Relaxed structures: LaCuInGa2

Superlattices of LaCuInGa2 and LaAuInGa2 were built with (001) interfaces. Each has n planes of Cu and then n of Au, and n was varied. Indices refer to the conventional cell of the ordered crystal (Imm2). On the tetragonal axes of the simpler crystal in which Cu and Ga aren't told apart, (001) is of the type {001}. Each stands free: its atoms and lattice relaxed, so the two kinds of layer share one in-plane lattice. The two pure crystals are given unstrained, in the same structure.

LaCuInGa2 (Imm2), relaxed in PBEsol (VASP):
{"group": "Imm2", "cell": {"a": 4.279, "b": 4.355, "c": 10.789}, "sites": [["Cu", "2a", 0, 0, 0.6293], ["Ga", "2a", 0, 0, 0.4112], ["Ga", "2b", 0, 0.5, 0.2504], ["In", "2b", 0, 0.5, 0.752], ["La", "2a", 0, 0, 0.9993]]}

La2CuAuIn2Ga4 (Pmm2), 1 + 1 superlattice, relaxed in PBEsol (VASP):
{"group": "Pmm2", "cell": {"a": 4.326, "b": 4.403, "c": 10.947}, "sites": [["Au", "1d", 0.5, 0.5, 0.1242], ["Cu", "1a", 0, 0, 0.6309], ["Ga", "1a", 0, 0, 0.4162], ["Ga", "1b", 0, 0.5, 0.2608], ["Ga", "1c", 0.5, 0, 0.7471], ["Ga", "1d", 0.5, 0.5, 0.8988], ["In", "1b", 0, 0.5, 0.7482], ["In", "1c", 0.5, 0, 0.2629], ["La", "1a", 0, 0, 0.9936], ["La", "1d", 0.5, 0.5, 0.5016]]}

La2CuAuIn2Ga4 (Pmm2), 2 + 2 superlattice, relaxed in r2SCAN (VASP):
{"group": "Pmm2", "cell": {"a": 4.356, "b": 4.435, "c": 22.167}, "sites": [["Au", "1a", 0, 0, 0.3147], ["Au", "1d", 0.5, 0.5, 0.0586], ["Cu", "1a", 0, 0, 0.8121], ["Cu", "1d", 0.5, 0.5, 0.5684], ["Ga", "1a", 0, 0, 0.2025], ["Ga", "1a", 0, 0, 0.7048], ["Ga", "1b", 0, 0.5, 0.1275], ["Ga", "1b", 0, 0.5, 0.6266], ["Ga", "1c", 0.5, 0, 0.3839], ["Ga", "1c", 0.5, 0, 0.8702], ["Ga", "1d", 0.5, 0.5, 0.4613], ["Ga", "1d", 0.5, 0.5, 0.9463], ["In", "1b", 0, 0.5, 0.3846], ["In", "1b", 0, 0.5, 0.8709], ["In", "1c", 0.5, 0, 0.1282], ["In", "1c", 0.5, 0, 0.6274], ["La", "1a", 0, 0, 0.5047], ["La", "1a", 0, 0, 0.9935], ["La", "1d", 0.5, 0.5, 0.2508], ["La", "1d", 0.5, 0.5, 0.7473]]}

La2CuAuIn2Ga4 (Pmm2), 2 + 2 superlattice, relaxed in PBEsol (VASP):
{"group": "Pmm2", "cell": {"a": 4.316, "b": 4.399, "c": 21.958}, "sites": [["Au", "1a", 0, 0, 0.315], ["Au", "1d", 0.5, 0.5, 0.0587], ["Cu", "1a", 0, 0, 0.8121], ["Cu", "1d", 0.5, 0.5, 0.5685], ["Ga", "1a", 0, 0, 0.2028], ["Ga", "1a", 0, 0, 0.7049], ["Ga", "1b", 0, 0.5, 0.1278], ["Ga", "1b", 0, 0.5, 0.6263], ["Ga", "1c", 0.5, 0, 0.384], ["Ga", "1c", 0.5, 0, 0.8701], ["Ga", "1d", 0.5, 0.5, 0.4616], ["Ga", "1d", 0.5, 0.5, 0.9462], ["In", "1b", 0, 0.5, 0.3848], ["In", "1b", 0, 0.5, 0.8707], ["In", "1c", 0.5, 0, 0.1282], ["In", "1c", 0.5, 0, 0.6273], ["La", "1a", 0, 0, 0.5044], ["La", "1a", 0, 0, 0.9932], ["La", "1d", 0.5, 0.5, 0.2505], ["La", "1d", 0.5, 0.5, 0.7472]]}

LaAuInGa2 (Imm2), relaxed in PBEsol (VASP):
{"group": "Imm2", "cell": {"a": 4.33, "b": 4.466, "c": 11.159}, "sites": [["Au", "2a", 0, 0, 0.6253], ["Ga", "2a", 0, 0, 0.4047], ["Ga", "2b", 0, 0.5, 0.2593], ["In", "2b", 0, 0.5, 0.7577], ["La", "2a", 0, 0, 0.9952]]}
